Pb2Zn3SnS6 (P3m1)

Pb2Zn3SnS6 was derived from Pb2Cd3SnSe6 (P3m1; itself made from PbSe by substitution) by replacing Se by S, then replacing Cd by Zn.

VASP relaxed the cell in PBEsol, with PBE PAW potentials (S, Zn, Sn_d, Pb_d), a 450 eV cutoff, Gaussian smearing of 0.02 eV. A copy was also relaxed with r2SCAN (GPAW).

Computing times, on virtual CPUs of a shared Intel Xeon server
Method | k-points | One run
PBEsol (VASP) | 7×7×1 | not given
r2SCAN (GPAW) | 7×7×1 | 7.2 min on 8 CPUs
One run is the wall time to compute the 12-atom cell from scratch, at fixed geometry with those k-points, plus any analysis of its bands, orbitals and charges, which differs between methods.

A machine-learned potential finds that this structure, once disturbed, distorts and gains at least 134 meV per atom. Spin-orbit coupling is left out of the properties listed below, though the crystal holds Pb. The formation energy's elemental references include the S8 molecule.

data_Pb2Zn3SnS6
_symmetry_space_group_name_H-M 'P3m1'
_symmetry_Int_Tables_number 156
_cell_length_a 3.837
_cell_length_b 3.837
_cell_length_c 20.132
_cell_angle_alpha 90
_cell_angle_beta 90
_cell_angle_gamma 120
loop_
_atom_site_label
_atom_site_fract_x
_atom_site_fract_y
_atom_site_fract_z
S1 0.6667 0.3333 0.0655
S2 0 0 0.259
S3 0.3333 0.6667 0.4375
S4 0.6667 0.3333 0.5763
S5 0 0 0.7217
S6 0.3333 0.6667 0.866
Zn1 0 0 0.5361
Zn2 0.3333 0.6667 0.682
Zn3 0.6667 0.3333 0.8276
Sn1 0.6667 0.3333 0.3631
Pb1 0 0 0.9862
Pb2 0.3333 0.6667 0.1789

Method | Band gap (eV) | Formation energy (eV/atom) | Volume per atom (Å³) | Harmonic-mean hole mass (m_e)
PBEsol | 0.00 | −0.470 | 21.39 | n/a
r2SCAN | 0.68 | −0.618 | 24.98 | 1.32

It has no band gap in PBEsol. Local-orbital optB88-vdW in the program SIESTA has no result, as its relaxation didn't settle in 14 steps. TM in the program VASP has no result, as its relaxation didn't settle in 14 steps.

At 0 K, PBEsol finds it unstable, with imaginary vibration at the zone centre (down to 56i cm⁻¹).